Relaxed structures: Ba3SnO

In Ba3SnO, one Sn atom in 7 was replaced by S or Te. All runs used one cell of 35 atoms, in which the atoms and the lattice relaxed.

S substituting for Sn in Ba3SnO (Pm-3m), 1 in 7, relaxed in r2SCAN:
35
Lattice="5.4577 -5.4302 -5.4327 -5.4588 0.0003 -10.8667 10.9217 5.4387 -0.0023" pbc="T T T"
Ba 0.033 -2.775 -13.67
O 2.717 -2.74 -13.611
Ba 2.714 0.008 -13.564
Ba 8.172 0.009 -13.609
Ba 5.472 -2.697 -13.544
Ba 2.705 -2.682 -10.858
Sn -0.035 -0.007 -10.89
Sn 5.468 0.035 -10.863
Sn 10.925 0.022 -10.915
Ba 2.692 2.741 -10.867
Ba 8.314 2.688 -10.888
Ba 5.474 -2.711 -8.154
Ba 8.161 0.016 -8.169
Ba 13.674 0.006 -8.153
O 2.75 2.744 -8.169
O 8.181 2.749 -8.187
Ba 5.471 2.76 -8.204
O 2.753 -2.735 -8.133
O 8.181 -2.732 -8.138
Ba 2.75 0.009 -8.144
Ba 10.938 2.697 -8.143
Ba -2.609 -0.004 -8.047
Ba 2.697 -2.755 -5.443
Ba 8.318 -2.643 -5.445
Sn 0.006 -0.013 -5.398
Sn 5.451 -0.026 -5.45
Sn 10.902 0.008 -5.421
S 15.906 -0.032 -5.421
Ba 2.751 2.733 -5.449
Ba 8.196 2.692 -5.434
Ba 2.832 -0.002 -2.806
Ba 5.476 2.753 -2.759
O 2.738 -2.712 -2.723
O 8.213 2.741 -2.706
Ba 10.919 2.724 -2.683

S substituting for Sn in Ba3SnO (Pm-3m), 1 in 7, relaxed in PBEsol:
35
Lattice="5.3783 -5.3513 -5.3501 -5.3864 -0.0011 -10.7072 10.7707 5.3636 0.0017" pbc="T T T"
Ba 0.031 -2.744 -13.492
O 2.678 -2.7 -13.408
Ba 2.678 0.01 -13.365
Ba 8.048 0.013 -13.419
Ba 5.394 -2.663 -13.33
Sn 10.769 0.026 -10.751
Ba 2.667 -2.642 -10.697
Sn -0.025 -0.012 -10.733
Sn 5.386 0.026 -10.695
Ba 8.212 2.643 -10.726
Ba 2.635 2.7 -10.706
O 8.066 2.712 -8.063
Ba 5.392 2.752 -8.106
O 2.711 -2.693 -8.011
Ba 5.392 -2.706 -8
O 8.066 -2.691 -8.013
Ba 2.728 0.008 -8.023
Ba 8.025 0.017 -8.041
Ba 13.473 0.009 -8.015
O 2.71 2.704 -8.045
Ba 10.784 2.662 -8.024
Ba -2.575 -0.004 -7.934
Ba 2.633 -2.709 -5.355
Ba 8.22 -2.6 -5.36
Sn 5.375 -0.018 -5.368
Ba 2.709 2.694 -5.366
Ba 8.09 2.66 -5.352
Sn 0.002 -0.012 -5.321
Sn 10.745 0.012 -5.335
S 15.645 -0.046 -5.349
Ba 2.799 -0.002 -2.751
O 2.698 -2.67 -2.679
Ba 5.399 2.72 -2.733
O 8.097 2.701 -2.666
Ba 10.764 2.718 -2.595

S substituting for Sn in Ba3SnO (Pm-3m), 1 in 7, relaxed in r2SCAN+D3(BJ):
35
Lattice="5.4171 -5.4042 -5.4036 -5.4237 0.0003 -10.8141 10.8419 5.4091 0.0027" pbc="T T T"
Ba 0.017 -2.728 -13.578
O 2.691 -2.725 -13.541
Ba 5.427 -2.689 -13.488
Ba 2.697 0.008 -13.499
Ba 8.123 0.006 -13.526
Sn 10.838 0.02 -10.854
Ba 2.696 -2.674 -10.807
Ba 8.127 -2.692 -10.817
Sn -0.036 -0.004 -10.837
Sn 5.428 0.03 -10.809
Ba 2.682 2.726 -10.813
Ba 8.208 2.688 -10.822
O 2.728 -2.721 -8.092
Ba 5.423 -2.712 -8.089
O 8.113 -2.723 -8.09
Ba 2.717 0.003 -8.107
Ba 8.11 0.006 -8.124
Ba 13.564 0.002 -8.112
O 2.729 2.729 -8.129
Ba 5.425 2.711 -8.127
O 8.114 2.729 -8.138
Ba 10.85 2.687 -8.108
Ba -2.631 -0.002 -8.031
S 15.934 -0.009 -5.455
Ba 2.677 -2.734 -5.413
Ba 8.23 -2.647 -5.41
Sn -0.001 -0.014 -5.382
Sn 5.406 -0.024 -5.416
Sn 10.839 0.003 -5.391
Ba 8.142 2.681 -5.404
Ba 2.766 -0.001 -2.762
O 2.714 -2.699 -2.707
Ba 5.431 2.722 -2.739
O 8.152 2.723 -2.688
Ba 10.841 2.711 -2.665

S substituting for Sn in Ba3SnO (Pm-3m), 1 in 7, relaxed in HSE06:
35
Lattice="5.4661 -5.4245 -5.4369 -5.4492 -0.0006 -10.8562 10.9238 5.4283 -0.0124" pbc="T T T"
Ba 0.055 -2.78 -13.66
O 2.724 -2.75 -13.619
Ba 2.725 0.002 -13.561
Ba 8.178 -0.004 -13.603
Ba 5.488 -2.694 -13.548
Ba 2.714 -2.689 -10.859
Sn -0.028 -0.011 -10.877
Sn 5.467 0.036 -10.864
Sn 10.946 0.013 -10.916
Ba 2.707 2.73 -10.862
Ba 8.341 2.663 -10.895
Ba 5.491 -2.668 -8.205
Ba 8.17 0.019 -8.172
Ba 13.696 -0.001 -8.157
O 2.759 2.737 -8.165
O 8.186 2.749 -8.199
Ba 5.479 2.769 -8.216
O 2.767 -2.743 -8.133
O 8.193 -2.732 -8.143
Ba 2.756 0.01 -8.145
Ba 10.958 2.687 -8.144
Ba -2.577 -0.005 -8.041
Ba 2.722 -2.761 -5.45
Ba 8.335 -2.633 -5.458
Sn 5.465 -0.031 -5.456
Ba 2.768 2.723 -5.455
Sn 0.016 -0.007 -5.386
Sn 10.907 0.006 -5.433
Ba 8.187 2.691 -5.442
S 15.821 -0.025 -5.319
Ba 2.863 -0.001 -2.834
O 2.738 -2.707 -2.724
O 8.224 2.737 -2.712
Ba 10.927 2.683 -2.734
Ba 5.485 2.754 -2.748

Te substituting for Sn in Ba3SnO (Pm-3m), 1 in 7, relaxed in r2SCAN:
{"group": "R-3", "cell": {"a": 20.409, "c": 9.453}, "sites": [["Ba", "9e", 0, 0.5, 0], ["Ba", "18f", 0.0242, 0.6199, 0.3311], ["Ba", "18f", 0.0251, 0.121, 0.3369], ["Ba", "18f", 0.0732, 0.855, 0.9983], ["O", "3b", 0, 0, 0.5], ["O", "18f", 0.0474, 0.2368, 0.1661], ["Sn", "18f", 0.0478, 0.2371, 0.6678], ["Te", "3a", 0, 0, 0]]}

Te substituting for Sn in Ba3SnO (Pm-3m), 1 in 7, relaxed in PBEsol:
{"group": "R-3", "cell": {"a": 20.111, "c": 9.311}, "sites": [["Ba", "9e", 0, 0.5, 0], ["Ba", "18f", 0.0242, 0.6199, 0.3313], ["Ba", "18f", 0.0252, 0.1207, 0.3361], ["Ba", "18f", 0.073, 0.8554, 0.9983], ["O", "3b", 0, 0, 0.5], ["O", "18f", 0.0474, 0.2369, 0.1661], ["Sn", "18f", 0.0479, 0.2373, 0.6674], ["Te", "3a", 0, 0, 0]]}

Te substituting for Sn in Ba3SnO (Pm-3m), 1 in 7, relaxed in r2SCAN+D3(BJ):
{"group": "R-3", "cell": {"a": 20.303, "c": 9.4}, "sites": [["Ba", "9e", 0, 0.5, 0], ["Ba", "18f", 0.0242, 0.62, 0.3312], ["Ba", "18f", 0.0251, 0.1209, 0.3369], ["Ba", "18f", 0.0732, 0.855, 0.9984], ["O", "3b", 0, 0, 0.5], ["O", "18f", 0.0474, 0.2368, 0.166], ["Sn", "18f", 0.0478, 0.2371, 0.6678], ["Te", "3a", 0, 0, 0]]}

Te substituting for Sn in Ba3SnO (Pm-3m), 1 in 7, relaxed in HSE06:
{"group": "R-3", "cell": {"a": 20.386, "c": 9.438}, "sites": [["Ba", "9e", 0, 0.5, 0], ["Ba", "18f", 0.0241, 0.6199, 0.331], ["Ba", "18f", 0.025, 0.121, 0.3369], ["Ba", "18f", 0.0732, 0.8551, 0.9983], ["O", "3b", 0, 0, 0.5], ["O", "18f", 0.0473, 0.2367, 0.166], ["Sn", "18f", 0.0478, 0.2371, 0.6676], ["Te", "3a", 0, 0, 0]]}
